Relaxed structures: PdCoO2

Shear strain was applied to PdCoO2 between [11-20] and [0001]. The strain is the decrease of the right angle between them, in hundredths of a radian. Only the atoms relaxed in the strained cells.

PdCoO2 (R-3m), relaxed in LDA+U (VASP):
{"group": "R-3m", "cell": {"a": 2.775, "c": 17.484}, "sites": [["Co", "3a", 0, 0, 0], ["O", "6c", 0, 0, 0.3879], ["Pd", "3b", 0, 0, 0.5]]}

PdCoO2 (R-3m), +1.2% shear strain between [11-20] and [0001], relaxed in r2SCAN (our DFT code):
{"group": "P-1", "cell": {"a": 2.826, "b": 2.826, "c": 6.122, "alpha": 76.99, "beta": 89.67, "gamma": 60.0}, "sites": [["Co", "1a", 0, 0, 0], ["O", "2i", 0.3841, 0.2286, 0.1621], ["Pd", "1f", 0.5, 0, 0.5]]}

PdCoO2 (R-3m), +1.2% shear strain between [11-20] and [0001], relaxed in PBEsol (our DFT code):
{"group": "P-1", "cell": {"a": 2.815, "b": 2.815, "c": 6.081, "alpha": 89.67, "beta": 76.96, "gamma": 60.0}, "sites": [["Co", "1a", 0, 0, 0], ["O", "2i", 0.2284, 0.3842, 0.1622], ["Pd", "1g", 0, 0.5, 0.5]]}

PdCoO2 (R-3m), +2.4% shear strain between [11-20] and [0001], relaxed in r2SCAN (our DFT code):
{"group": "P-1", "cell": {"a": 2.826, "b": 2.826, "c": 6.106, "alpha": 77.3, "beta": 89.33, "gamma": 60.0}, "sites": [["Co", "1a", 0, 0, 0], ["O", "2i", 0.3808, 0.2319, 0.1621], ["Pd", "1f", 0.5, 0, 0.5]]}

PdCoO2 (R-3m), +2.4% shear strain between [11-20] and [0001], relaxed in PBEsol (our DFT code):
{"group": "P-1", "cell": {"a": 2.815, "b": 2.815, "c": 6.065, "alpha": 89.33, "beta": 77.26, "gamma": 60.0}, "sites": [["Co", "1a", 0, 0, 0], ["O", "2i", 0.2315, 0.3811, 0.1623], ["Pd", "1g", 0, 0.5, 0.5]]}

PdCoO2 (R-3m), +3.6% shear strain between [11-20] and [0001], relaxed in r2SCAN (our DFT code):
{"group": "P-1", "cell": {"a": 2.826, "b": 2.826, "c": 6.09, "alpha": 77.61, "beta": 89.0, "gamma": 60.01}, "sites": [["Co", "1a", 0, 0, 0], ["O", "2i", 0.3775, 0.2351, 0.1622], ["Pd", "1f", 0.5, 0, 0.5]]}

PdCoO2 (R-3m), +3.6% shear strain between [11-20] and [0001], relaxed in PBEsol (our DFT code):
{"group": "P-1", "cell": {"a": 2.815, "b": 2.815, "c": 6.049, "alpha": 89.0, "beta": 77.57, "gamma": 60.01}, "sites": [["Co", "1a", 0, 0, 0], ["O", "2i", 0.2346, 0.3779, 0.1623], ["Pd", "1g", 0, 0.5, 0.5]]}

PdCoO2 (R-3m), +3.6% shear strain between [11-20] and [0001], relaxed in LDA+U (VASP):
{"group": "P-1", "cell": {"a": 2.775, "b": 2.775, "c": 5.996, "alpha": 89.0, "beta": 77.65, "gamma": 60.01}, "sites": [["Co", "1a", 0, 0, 0], ["O", "2i", 0.2341, 0.378, 0.1639], ["Pd", "1g", 0, 0.5, 0.5]]}
